Crystal record: La2Cr2Fe15 (R-3m)

The starting structure is that of Sm2Cr2Fe15 (R-3m), with Sm replaced by La.

VASP relaxed the atoms and the lattice in PBE, with PBE PAW potentials (Cr_pv, Fe_pv, La), a 520 eV cutoff, Gaussian smearing of 0.1 eV and 4×4×4 k-points along the computed cell's own vectors. The spins are collinear and spin–orbit coupling is left out, so no moment has an orbital part. An atom's moment is the part within a sphere round it, so the atoms' moments needn't add up to the cell's. In a test, such moments on V to Ni lay typically 0.2 to 0.4 μB from measured ordered moments.

Computing times, on virtual CPUs of a shared server
Method | k-points | Work | Runs | Total CPU time
PBE (VASP) | 4×4×4 | 1 cell of 19 atoms, relaxed | 4 | 2.8 h
A total includes any relaxation, mostly from another method's geometry, and further runs for band edges, spin states, other properties or references, whose cells and meshes can differ.

The PBE formation energy is against the pure elements, each relaxed by the same method, and has no fitted corrections. In a test on known compounds, such values lay typically 0.05 eV per atom from measured enthalpies, and over 0.18 in one case of ten.

The crystal is trigonal (R-3m). Its 19-atom cell in POSCAR format:
La2Cr2Fe15
1.0
4.2354 2.4453 4.1877
-4.2354 2.4453 4.1877
0 -4.8906 4.1877
Cr Fe La
2 15 2
Direct
0.0875 0.0875 0.0875
0.9125 0.9125 0.9125
0.3372 0.8475 0.3372
0.3372 0.3372 0.8475
0 0.5 0
0.5 0 0
0 0 0.5
0.2887 0 0.7113
0 0.7113 0.2887
0.7113 0.2887 0
0.7113 0 0.2887
0 0.2887 0.7113
0.2887 0.7113 0
0.6628 0.6628 0.1525
0.6628 0.1525 0.6628
0.1525 0.6628 0.6628
0.8475 0.3372 0.3372
0.6559 0.6559 0.6559
0.3441 0.3441 0.3441

Spin moments in μB, in the same order of atoms:
PBE: −1.00 −1.00 2.09 2.09 1.65 1.65 1.65 2.21 2.21 2.21 2.21 2.21 2.21 2.09 2.09 2.09 2.09 −0.21 −0.21

Property | Method and value
Net spin moment of the 19-atom cell | PBE gives 27.32 μB
Formation energy | PBE gives 0.090 eV/atom
Volume | PBE gives 13.70 Å³ per atom

In PBE the state given has antiparallel spins that don't cancel, and no gap or one of under 0.1 eV. Its spins started with sizes of 3 μB on Cr and 3 μB on Fe. The crystal was relaxed from a start with parallel spins. No other order was tried, so the true one is left open. The relaxation kept the symmetry of the atoms and their starting spins. Any distortions of under 0.02 Å were then averaged out.

As the formation energy is positive, the crystal is unstable against its elements in this method.